Relaxed structures: SrSnO3

A uniaxial stress strained SrSnO3 along [010]. Positive strain is tensile. The atoms and the rest of the lattice relaxed, so that the only stress is the imposed one.

SrSnO3 (Imma), relaxed in PBEsol+D3(BJ) (SIESTA):
{"group": "Imma", "cell": {"a": 5.701, "b": 8.052, "c": 5.793}, "sites": [["O", "4e", 0, 0.25, 0.0855], ["O", "8g", 0.25, 0.0488, 0.75], ["Sn", "4a", 0, 0, 0], ["Sr", "4e", 0, 0.25, 0.5094]]}

SrSnO3 (Imma), +1.2% uniaxial strain along [010], relaxed in HSE06 (VASP):
{"group": "Imma", "cell": {"a": 5.705, "b": 8.147, "c": 5.738}, "sites": [["O", "4e", 0, 0.25, 0.0714], ["O", "8g", 0.25, 0.0401, 0.75], ["Sn", "4a", 0, 0, 0], ["Sr", "4e", 0, 0.25, 0.5086]]}

SrSnO3 (Imma), +1.2% uniaxial strain along [010], relaxed in PBEsol (VASP):
{"group": "Imma", "cell": {"a": 5.705, "b": 8.152, "c": 5.753}, "sites": [["O", "4e", 0, 0.25, 0.9221], ["O", "8g", 0.25, 0.0448, 0.25], ["Sn", "4a", 0, 0, 0], ["Sr", "4e", 0, 0.25, 0.4898]]}

SrSnO3 (Imma), +1.2% uniaxial strain along [010], relaxed in r2SCAN (VASP):
{"group": "Imma", "cell": {"a": 5.714, "b": 8.162, "c": 5.755}, "sites": [["O", "4e", 0, 0.25, 0.9287], ["O", "8g", 0.25, 0.0402, 0.25], ["Sn", "4a", 0, 0, 0], ["Sr", "4e", 0, 0.25, 0.4919]]}

SrSnO3 (Imma), +1.2% uniaxial strain along [010], relaxed in PBEsol+D3(BJ) (SIESTA):
{"group": "Imma", "cell": {"a": 5.69, "b": 8.148, "c": 5.773}, "sites": [["O", "4e", 0, 0.25, 0.9164], ["O", "8g", 0.25, 0.0493, 0.25], ["Sn", "4a", 0, 0, 0], ["Sr", "4e", 0, 0.25, 0.4898]]}

SrSnO3 (Imma), +2.4% uniaxial strain along [010], relaxed in HSE06 (VASP):
{"group": "Imma", "cell": {"a": 5.692, "b": 8.244, "c": 5.719}, "sites": [["O", "4e", 0, 0.25, 0.0699], ["O", "8g", 0.25, 0.0402, 0.75], ["Sn", "4a", 0, 0, 0], ["Sr", "4e", 0, 0.25, 0.5095]]}

SrSnO3 (Imma), +2.4% uniaxial strain along [010], relaxed in PBEsol (VASP):
{"group": "Imma", "cell": {"a": 5.693, "b": 8.249, "c": 5.734}, "sites": [["O", "4e", 0, 0.25, 0.0764], ["O", "8g", 0.25, 0.0451, 0.75], ["Sn", "4a", 0, 0, 0], ["Sr", "4e", 0, 0.25, 0.5111]]}

SrSnO3 (Imma), +2.4% uniaxial strain along [010], relaxed in r2SCAN (VASP):
{"group": "Imma", "cell": {"a": 5.702, "b": 8.259, "c": 5.737}, "sites": [["O", "4e", 0, 0.25, 0.0698], ["O", "8g", 0.25, 0.0403, 0.75], ["Sn", "4a", 0, 0, 0], ["Sr", "4e", 0, 0.25, 0.5091]]}

SrSnO3 (Imma), +2.4% uniaxial strain along [010], relaxed in PBEsol+D3(BJ) (SIESTA):
{"group": "Imma", "cell": {"a": 5.679, "b": 8.244, "c": 5.754}, "sites": [["O", "4e", 0, 0.25, 0.0819], ["O", "8g", 0.25, 0.0497, 0.75], ["Sn", "4a", 0, 0, 0], ["Sr", "4e", 0, 0.25, 0.511]]}

SrSnO3 (Imma), +3.6% uniaxial strain along [010], relaxed in HSE06 (VASP):
{"group": "Imma", "cell": {"a": 5.679, "b": 8.34, "c": 5.701}, "sites": [["O", "4e", 0, 0.25, 0.0687], ["O", "8g", 0.25, 0.0404, 0.75], ["Sn", "4a", 0, 0, 0], ["Sr", "4e", 0, 0.25, 0.5105]]}

SrSnO3 (Imma), +3.6% uniaxial strain along [010], relaxed in PBEsol (VASP):
{"group": "Imma", "cell": {"a": 5.681, "b": 8.345, "c": 5.716}, "sites": [["O", "4e", 0, 0.25, 0.0751], ["O", "8g", 0.25, 0.0455, 0.75], ["Sn", "4a", 0, 0, 0], ["Sr", "4e", 0, 0.25, 0.512]]}

SrSnO3 (Imma), +3.6% uniaxial strain along [010], relaxed in r2SCAN (VASP):
{"group": "Imma", "cell": {"a": 5.689, "b": 8.355, "c": 5.719}, "sites": [["O", "4e", 0, 0.25, 0.0685], ["O", "8g", 0.25, 0.0405, 0.75], ["Sn", "4a", 0, 0, 0], ["Sr", "4e", 0, 0.25, 0.51]]}

SrSnO3 (Imma), +3.6% uniaxial strain along [010], relaxed in PBEsol+D3(BJ) (SIESTA):
{"group": "Imma", "cell": {"a": 5.669, "b": 8.341, "c": 5.734}, "sites": [["O", "4e", 0, 0.25, 0.0804], ["O", "8g", 0.25, 0.0503, 0.75], ["Sn", "4a", 0, 0, 0], ["Sr", "4e", 0, 0.25, 0.512]]}

SrSnO3 (Imma), +3.6% uniaxial strain along [010], other dimensions held, relaxed in HSE06 (VASP):
{"group": "Imma", "cell": {"a": 5.718, "b": 8.34, "c": 5.756}, "sites": [["O", "4e", 0, 0.25, 0.0688], ["O", "8g", 0.25, 0.0399, 0.75], ["Sn", "4a", 0, 0, 0], ["Sr", "4e", 0, 0.25, 0.51]]}

SrSnO3 (Imma), +3.6% uniaxial strain along [010], other dimensions held, relaxed in PBEsol (VASP):
{"group": "Imma", "cell": {"a": 5.718, "b": 8.345, "c": 5.773}, "sites": [["O", "4e", 0, 0.25, 0.0756], ["O", "8g", 0.25, 0.0452, 0.75], ["Sn", "4a", 0, 0, 0], ["Sr", "4e", 0, 0.25, 0.5117]]}

SrSnO3 (Imma), +3.6% uniaxial strain along [010], other dimensions held, relaxed in r2SCAN (VASP):
{"group": "Imma", "cell": {"a": 5.727, "b": 8.355, "c": 5.774}, "sites": [["O", "4e", 0, 0.25, 0.0688], ["O", "8g", 0.25, 0.0401, 0.75], ["Sn", "4a", 0, 0, 0], ["Sr", "4e", 0, 0.25, 0.5096]]}

SrSnO3 (Imma), +3.6% uniaxial strain along [010], other dimensions held, relaxed in PBEsol+D3(BJ) (SIESTA):
{"group": "Imma", "cell": {"a": 5.701, "b": 8.341, "c": 5.793}, "sites": [["O", "4e", 0, 0.25, 0.0814], ["O", "8g", 0.25, 0.0501, 0.75], ["Sn", "4a", 0, 0, 0], ["Sr", "4e", 0, 0.25, 0.5119]]}
